Tetragonal Cu2Mn2AsPb from first principles

This crystal was modelled from Cu2Mn2AsSb (P4mm; itself made from CuMnAs by substitution) by replacing Sb by Pb.

Method
We optimised the atoms and lattice with plane-wave PBEsol in VASP, keeping the symmetry. We then ran r2SCAN (VASP) on the result. For comparison we relaxed it with the machine-learned potential SevenNet-l3i5.

Computing times, on virtual CPUs of a shared server
Method | k-points | One run
PBEsol (VASP) | 11×11×6 | 4.3 min on 2 CPUs
r2SCAN (VASP) | 11×11×6 | 6 min on 6 CPUs
SevenNet-l3i5 | n/a | under 1 s on 1 CPU
One run is the wall time to compute the 6-atom cell from scratch, at fixed geometry with those k-points, plus any analysis of its bands, orbitals and charges, which differs between methods.

The density of states is a broadened average over interpolated bands, and can be 20% or more from the value at the Fermi level itself. The formation energy's elemental references include antiferromagnetic fcc Mn. Bulk Cu2Mn2AsPb was computed with parallel spins. At its relaxed geometry under PBEsol, one antiparallel start ends about 15 meV per magnetic atom higher, and no other order was tried.

Structure
data_Cu2Mn2AsPb
_symmetry_space_group_name_H-M 'P4mm'
_symmetry_Int_Tables_number 99
_cell_length_a 3.904
_cell_length_b 3.904
_cell_length_c 6.277
_cell_angle_alpha 90
_cell_angle_beta 90
_cell_angle_gamma 90
loop_
_atom_site_label
_atom_site_fract_x
_atom_site_fract_y
_atom_site_fract_z
Mn1 0 0 0.7818
Mn2 0.5 0.5 0.1959
Cu1 0 0.5 0.515
As1 0.5 0.5 0.7832
Pb1 0 0 0.209

Stability
At 0 K, SevenNet-l3i5 finds no imaginary vibration in a supercell of 48 atoms. In PBEsol it is unstable against its elements.

Properties
Property | PBEsol | SevenNet-l3i5 | r2SCAN
Formation energy (eV/atom) | 0.231 | 0.135 | n/a
Spin moment per atom (μB) | 1.29 | n/a | 1.40
Volume per atom (Å³) | 15.94 | 16.10 | n/a
Bulk modulus (GPa) | n/a | 71 | n/a
Density of states at E_F (states/eV per atom) | 0.48 | n/a | 0.29

It has no band gap in PBEsol.